Relaxed structures: Cu2ZnGa2S5

In Cu2ZnGa2S5, a fraction x of the S atoms was replaced by Se. Every composition used one cell of 10 atoms with 5 of these sites, and the atoms and the lattice relaxed.

Cu2ZnGa2S5 (Cm), relaxed in LDA (GPAW):
{"group": "Cm", "cell": {"a": 19.259, "b": 3.708, "c": 5.264, "beta": 105.82}, "sites": [["Cu", "2a", 0.0008, 0, 0.0028], ["Cu", "2a", 0.1999, 0, 0.2068], ["Ga", "2a", 0.0987, 0.5, 0.6059], ["Ga", "2a", 0.2992, 0.5, 0.8163], ["S", "2a", 0.0011, 0.5, 0.7662], ["S", "2a", 0.1001, 0, 0.3465], ["S", "2a", 0.1993, 0.5, 0.967], ["S", "2a", 0.2996, 0, 0.551], ["S", "2a", 0.4019, 0.5, 0.1539], ["Zn", "2a", 0.4046, 0, 0.4108]]}

Cu2ZnGa2Se2S3 (Cm), relaxed in PBEsol (VASP):
{"group": "Cm", "cell": {"a": 19.803, "b": 3.813, "c": 5.431, "beta": 105.85}, "sites": [["Cu", "2a", 0.0013, 0, 0.0306], ["Cu", "2a", 0.1934, 0, 0.1812], ["Ga", "2a", 0.1029, 0.5, 0.6033], ["Ga", "2a", 0.2993, 0.5, 0.8268], ["S", "2a", 0.1015, 0, 0.3527], ["S", "2a", 0.1996, 0.5, 0.9625], ["S", "2a", 0.4007, 0.5, 0.1516], ["Se", "2a", 0.0037, 0.5, 0.7708], ["Se", "2a", 0.2973, 0, 0.5468], ["Zn", "2a", 0.4055, 0, 0.4011]]}

Cu2ZnGa2Se2S3 (Cm), relaxed in LDA (GPAW):
{"group": "Cm", "cell": {"a": 19.648, "b": 3.783, "c": 5.379, "beta": 105.8}, "sites": [["Cu", "2a", 0.001, 0, 0.0301], ["Cu", "2a", 0.1939, 0, 0.1826], ["Ga", "2a", 0.1025, 0.5, 0.6033], ["Ga", "2a", 0.2996, 0.5, 0.8258], ["S", "2a", 0.1013, 0, 0.3492], ["S", "2a", 0.1995, 0.5, 0.9654], ["S", "2a", 0.4015, 0.5, 0.1553], ["Se", "2a", 0.0027, 0.5, 0.7709], ["Se", "2a", 0.2976, 0, 0.5442], ["Zn", "2a", 0.4055, 0, 0.4005]]}

Cu2ZnGa2Se3S2 (Cm), relaxed in PBEsol (VASP):
{"group": "Cm", "cell": {"a": 19.948, "b": 3.873, "c": 5.475, "beta": 105.81}, "sites": [["Cu", "2a", 0.0011, 0, 0.9763], ["Cu", "2a", 0.1986, 0, 0.1818], ["Ga", "2a", 0.0994, 0.5, 0.6181], ["Ga", "2a", 0.2953, 0.5, 0.8246], ["S", "2a", 0.0044, 0.5, 0.7723], ["S", "2a", 0.1977, 0.5, 0.9677], ["Se", "2a", 0.0994, 0, 0.3497], ["Se", "2a", 0.2978, 0, 0.5528], ["Se", "2a", 0.4029, 0.5, 0.155], ["Zn", "2a", 0.4086, 0, 0.4288]]}

Cu2ZnGa2Se3S2 (Cm), relaxed in LDA (GPAW):
{"group": "Cm", "cell": {"a": 19.791, "b": 3.838, "c": 5.421, "beta": 105.81}, "sites": [["Cu", "2a", 0.0007, 0, 0.9771], ["Cu", "2a", 0.1989, 0, 0.1826], ["Ga", "2a", 0.0992, 0.5, 0.6168], ["Ga", "2a", 0.2959, 0.5, 0.8244], ["S", "2a", 0.0033, 0.5, 0.7726], ["S", "2a", 0.1977, 0.5, 0.97], ["Se", "2a", 0.0994, 0, 0.3463], ["Se", "2a", 0.2982, 0, 0.5504], ["Se", "2a", 0.4035, 0.5, 0.1583], ["Zn", "2a", 0.4084, 0, 0.4289]]}

Cu2ZnGa2Se4S (Cm), relaxed in PBEsol (VASP):
{"group": "Cm", "cell": {"a": 20.298, "b": 3.889, "c": 5.541, "beta": 105.78}, "sites": [["Cu", "2a", 0.0082, 0, 0.0169], ["Cu", "2a", 0.1932, 0, 0.2085], ["Ga", "2a", 0.0989, 0.5, 0.5913], ["Ga", "2a", 0.2991, 0.5, 0.8192], ["S", "2a", 0.1, 0, 0.3518], ["Se", "2a", 0.0034, 0.5, 0.7667], ["Se", "2a", 0.1974, 0.5, 0.9634], ["Se", "2a", 0.2971, 0, 0.5464], ["Se", "2a", 0.4041, 0.5, 0.1499], ["Zn", "2a", 0.4038, 0, 0.4131]]}

Cu2ZnGa2Se4S (Cm), relaxed in LDA (GPAW):
{"group": "Cm", "cell": {"a": 20.107, "b": 3.857, "c": 5.483, "beta": 105.76}, "sites": [["Cu", "2a", 0.0075, 0, 0.0164], ["Cu", "2a", 0.1936, 0, 0.2085], ["Ga", "2a", 0.0987, 0.5, 0.5915], ["Ga", "2a", 0.2994, 0.5, 0.819], ["S", "2a", 0.1, 0, 0.3484], ["Se", "2a", 0.0027, 0.5, 0.7674], ["Se", "2a", 0.1974, 0.5, 0.9652], ["Se", "2a", 0.2974, 0, 0.5442], ["Se", "2a", 0.4046, 0.5, 0.1533], ["Zn", "2a", 0.4039, 0, 0.4133]]}

Cu2ZnGa2Se5 (Cm), relaxed in PBEsol (VASP):
{"group": "Cm", "cell": {"a": 20.469, "b": 3.946, "c": 5.595, "beta": 105.82}, "sites": [["Cu", "2a", 0.001, 0, 0.0002], ["Cu", "2a", 0.1996, 0, 0.2066], ["Ga", "2a", 0.0991, 0.5, 0.6062], ["Ga", "2a", 0.299, 0.5, 0.8174], ["Se", "2a", 0.0018, 0.5, 0.7673], ["Se", "2a", 0.0998, 0, 0.3461], ["Se", "2a", 0.1993, 0.5, 0.9685], ["Se", "2a", 0.2992, 0, 0.5521], ["Se", "2a", 0.4022, 0.5, 0.152], ["Zn", "2a", 0.4042, 0, 0.4109]]}

Cu2ZnGa2Se5 (Cm), relaxed in LDA (GPAW):
{"group": "Cm", "cell": {"a": 20.27, "b": 3.909, "c": 5.534, "beta": 105.79}, "sites": [["Cu", "2a", 0.0007, 0, 0.0003], ["Cu", "2a", 0.1999, 0, 0.2068], ["Ga", "2a", 0.099, 0.5, 0.6058], ["Ga", "2a", 0.2993, 0.5, 0.8173], ["Se", "2a", 0.0011, 0.5, 0.7676], ["Se", "2a", 0.0998, 0, 0.3436], ["Se", "2a", 0.1992, 0.5, 0.9699], ["Se", "2a", 0.2995, 0, 0.5499], ["Se", "2a", 0.4026, 0.5, 0.1551], ["Zn", "2a", 0.4042, 0, 0.411]]}
